Relaxed structures: ZnGeAs2

One point defect at a time was put into ZnGeAs2: As-on-Ge antisite; Li interstitial. The perfect cell has 28 atoms. Its lattice was held, and the atoms relaxed.

A neutral As-on-Ge antisite in ZnGeAs2 (R3m), 28-atom cell, relaxed in PBEsol (GPAW):
{"group": "R3", "cell": {"a": 10.618, "c": 19.432}, "sites": [["As", "3a", 0, 0, 0.2362], ["As", "3a", 0, 0, 0.7275], ["As", "3a", 0, 0, 0.8525], ["As", "9b", 0.047, 0.8094, 0.393], ["As", "9b", 0.0504, 0.8018, 0.903], ["As", "9b", 0.1416, 0.4302, 0.2367], ["As", "9b", 0.1433, 0.4287, 0.7263], ["Ge", "9b", 0.0437, 0.8086, 0.5164], ["Ge", "9b", 0.1429, 0.4312, 0.8497], ["Zn", "3a", 0, 0, 0.3648], ["Zn", "9b", 0.0481, 0.8098, 0.0319], ["Zn", "9b", 0.1426, 0.4279, 0.3661]]}

A neutral Li interstitial in ZnGeAs2 (R3m), 28-atom cell, relaxed in PBEsol (GPAW):
{"group": "R3", "cell": {"a": 10.618, "c": 19.432}, "sites": [["As", "3a", 0, 0, 0.31], ["As", "3a", 0, 0, 0.8191], ["As", "9b", 0.045, 0.8091, 0.4858], ["As", "9b", 0.0483, 0.8107, 0.9758], ["As", "9b", 0.1392, 0.4238, 0.3091], ["As", "9b", 0.1444, 0.4311, 0.8185], ["Ge", "3a", 0, 0, 0.4331], ["Ge", "9b", 0.0472, 0.8094, 0.0991], ["Ge", "9b", 0.1385, 0.4228, 0.4342], ["Li", "3a", 0, 0, 0.6827], ["Zn", "3a", 0, 0, 0.9491], ["Zn", "9b", 0.0484, 0.8072, 0.6139], ["Zn", "9b", 0.1478, 0.43, 0.9465]]}
